Trigonal Sn2ScSbS5 from first principles

This crystal was derived from Sn2BiSbTe5 (R3m; itself made from Ge2Bi2Te5 by substitution) by replacing Te by S, then replacing Bi by Sc.

We optimised the atoms and lattice with plane-wave rVV10 in our DFT code, keeping the symmetry. We then ran the hybrid HSE06 (our DFT code) on the result. For comparison we relaxed it with r2SCAN+rVV10 (our DFT code).

Computing times, on virtual CPUs of a shared AMD EPYC server
Method | k-points | One run
rVV10 (our DFT code) | 9×9×9 | 90 s on 1 CPU
r2SCAN+rVV10 (our DFT code) | 9×9×9 | 93 s on 1 CPU
HSE06 (our DFT code) | 9×9×9 | 2.2 min on 16 CPUs
One run is the wall time to compute the 9-atom cell from scratch, at fixed geometry with those k-points, plus any analysis of its bands, orbitals and charges, which differs between methods.

Spin-orbit coupling is left out of the properties listed below, though the crystal holds Sb. The formation energy's elemental references include the S8 molecule. The geometry comes from the rVV10 functional, which tends to make lattice constants too large, by up to about 3%.

{"space_group": "R3m (No. 160, hexagonal axes)", "abc_angstrom": [3.877, 3.877, 52.487], "angles": [90, 90, 120], "sites": [["Sn", "3a", 0, 0, 0.0823], ["Sn", "3a", 0, 0, 0.4951], ["Sb", "3a", 0, 0, 0.3079], ["S", "3a", 0, 0, 0.6025], ["S", "3a", 0, 0, 0.8005], ["S", "3a", 0, 0, 0.2158], ["S", "3a", 0, 0, 0.0019], ["S", "3a", 0, 0, 0.388], ["Sc", "3a", 0, 0, 0.906]]}

At 0 K, rVV10 finds no imaginary vibration at the zone centre.

Band gap (eV): rVV10 gives 0.02, HSE06 gives 0.18, r2SCAN+rVV10 gives 0.56
Formation energy (eV/atom): rVV10 gives −0.886, r2SCAN+rVV10 gives −0.906
Volume per atom (Å³): rVV10 gives 25.31, r2SCAN+rVV10 gives 24.99
Bulk modulus (GPa): rVV10 gives 34, r2SCAN+rVV10 gives 30

The rVV10 gap is so narrow that the bands may be crossed or inverted. Local-orbital LDA in the program SIESTA disagrees on the volume per atom, giving 22.76 Å³.